Relaxed structures: GeSi3

In GeSi3, every Ge atom was replaced by C or Sn. Each began in the structure of GeSi3, and the atoms and the lattice relaxed within its symmetry.

CSi3 (P3), relaxed in PBE (GPAW):
{"group": "P3", "cell": {"a": 6.003, "c": 5.754}, "sites": [["C", "1a", 0, 0, 0.5505], ["C", "1c", "2/3", "1/3", 0.6134], ["C", "1c", "2/3", "1/3", 0.8917], ["Si", "1a", 0, 0, 0.887], ["Si", "1b", "1/3", "2/3", 0.5548], ["Si", "1b", "1/3", "2/3", 0.9631], ["Si", "3d", 0.3428, 0.2827, 0.4638], ["Si", "3d", 0.3798, 0.3176, 0.0495]]}

SnSi3 (P3), relaxed in PBE (GPAW):
{"group": "P3", "cell": {"a": 7.018, "c": 6.687}, "sites": [["Si", "1a", 0, 0, 0.962], ["Si", "1b", "1/3", "2/3", 0.5663], ["Si", "1b", "1/3", "2/3", 0.9291], ["Si", "3d", 0.0305, 0.6736, 0.425], ["Si", "3d", 0.0312, 0.6912, 0.0682], ["Sn", "1a", 0, 0, 0.5697], ["Sn", "1c", "2/3", "1/3", 0.5365], ["Sn", "1c", "2/3", "1/3", 0.9568]]}

SnSi3 (P3), held on the lattice of GeSi3, relaxed in PBE (GPAW):
{"group": "P3", "cell": {"a": 6.76, "c": 6.442}, "sites": [["Si", "1a", 0, 0, 0.9626], ["Si", "1b", "1/3", "2/3", 0.5687], ["Si", "1b", "1/3", "2/3", 0.9278], ["Si", "3d", 0.0311, 0.674, 0.4245], ["Si", "3d", 0.0317, 0.6914, 0.0671], ["Sn", "1a", 0, 0, 0.5716], ["Sn", "1c", "2/3", "1/3", 0.5368], ["Sn", "1c", "2/3", "1/3", 0.9578]]}
